Relaxed structures: LuPO4

Films of LuPO4 with (110) faces were cut to different thicknesses. Each has the bulk's composition, and bare surfaces. The in-plane lattice was held at the bulk's, and all atoms relaxed.

The (110) surface of LuPO4 (I41/amd), 4.8 Å film, relaxed in r2SCAN (VASP):
12
Lattice="5.6568 0.0046 0 -2.5164 5.0662 0 0 0 17.1062" pbc="T T F"
O 1.182 0.556 6.434
O 1.958 4.514 6.434
P 0 0 7.215
Lu 1.57 2.535 7.468
O -0.34 1.271 8.103
O 3.481 3.8 8.103
O 2.488 1.273 9.003
O 0.652 3.798 9.003
Lu -1.258 2.533 9.639
P 2.828 0.002 9.891
O 4.01 0.559 10.672
O -0.87 4.512 10.672

The (110) surface of LuPO4 (I41/amd), 7.2 Å film, relaxed in r2SCAN (VASP):
18
Lattice="5.6568 0.0046 0 -2.5164 5.0662 0 0 0 19.5087" pbc="T T F"
O 1.182 0.548 6.451
O 1.959 4.523 6.451
P 0 0 7.248
Lu 1.57 2.535 7.447
O -0.314 1.265 8.144
O 3.454 3.806 8.144
O 2.599 1.272 8.922
O 0.541 3.799 8.922
P 2.828 0.002 9.754
Lu -1.258 2.533 9.754
O 4.067 0.363 10.587
O -0.927 4.708 10.587
O 0.298 2.253 11.365
O 2.842 2.818 11.365
Lu 0 0 12.062
P 1.57 2.535 12.26
O 1.606 1.233 13.057
O 1.534 3.838 13.057

The (110) surface of LuPO4 (I41/amd), 9.6 Å film, relaxed in r2SCAN (VASP):
24
Lattice="5.6568 0.0046 0 -2.5164 5.0662 0 0 0 21.9113" pbc="T T F"
O 1.181 0.552 6.445
O 1.959 4.519 6.445
P 0 0 7.239
Lu 1.57 2.535 7.447
O -0.32 1.264 8.133
O 3.461 3.807 8.133
O 2.588 1.269 8.932
O 0.552 3.801 8.932
Lu -1.258 2.533 9.734
P 2.828 0.002 9.775
O 4.052 0.386 10.617
O -0.911 4.685 10.617
O 0.347 2.152 11.295
O 2.793 2.919 11.295
P 1.57 2.535 12.136
Lu 0 0 12.177
O 1.81 1.268 12.979
O 1.33 3.803 12.979
O 4.719 1.273 13.778
O -1.578 3.797 13.778
Lu 2.828 0.002 14.464
P -1.258 2.533 14.672
O 3.217 1.986 15.467
O -0.077 3.085 15.467
